Relaxed structures: Ga2SeS

The amount of Cl in strained Ga2SeS was varied, by putting it in place of one S atom in cells of 32 and 16 atoms. In each cell the atoms and the lattice normal to the strained plane relaxed.

Cl substituting for S in Ga2SeS (P63mc), under -1.5% of biaxial strain in the (0001) plane, 12.5% Cl, spin-polarized, relaxed in PBE+D3(BJ) (GPAW):
{"group": "P3m1", "cell": {"a": 7.25, "c": 15.927}, "sites": [["Cl", "1a", 0, 0, 0.6024], ["Ga", "1a", 0, 0, 0.1696], ["Ga", "1a", 0, 0, 0.3233], ["Ga", "1c", "2/3", "1/3", 0.6695], ["Ga", "1c", "2/3", "1/3", 0.8237], ["Ga", "3d", 0.0002, 0.5001, 0.1701], ["Ga", "3d", 0.0006, 0.5003, 0.3237], ["Ga", "3d", 0.169, 0.3379, 0.8263], ["Ga", "3d", 0.1843, 0.3687, 0.6749], ["S", "1c", "2/3", "1/3", 0.1013], ["S", "3d", 0.1668, 0.3336, 0.101], ["S", "3d", 0.5009, 0.0018, 0.5985], ["Se", "1a", 0, 0, 0.9025], ["Se", "1c", "2/3", "1/3", 0.4023], ["Se", "3d", 0.1664, 0.3327, 0.4026], ["Se", "3d", 0.5017, 0.0034, 0.9047]]}

Cl substituting for S in Ga2SeS (P63mc), under -1.5% of biaxial strain in the (0001) plane, 25% Cl, relaxed in PBE+D3(BJ) (GPAW):
16
Lattice="3.6249 0 -0.0501 -1.8125 3.1393 0.0058 -0.4431 -0.1969 31.8391" pbc="T T T"
S 1.879 1.353 1.539
Ga 0.082 2.406 2.655
Ga 0.115 2.421 5.105
Se 1.945 1.382 6.34
Cl 0.235 0.366 9.475
Ga 0.414 2.655 11.065
Ga 1.258 1.041 13.125
Se -0.554 2.087 14.448
S 1.278 1.061 17.518
Ga -0.52 2.115 18.633
Ga -0.485 2.132 21.083
Se 1.345 1.093 22.319
S -0.448 2.163 25.465
Ga 1.379 1.124 26.543
Ga 1.412 1.14 28.993
Se -0.384 2.194 30.266
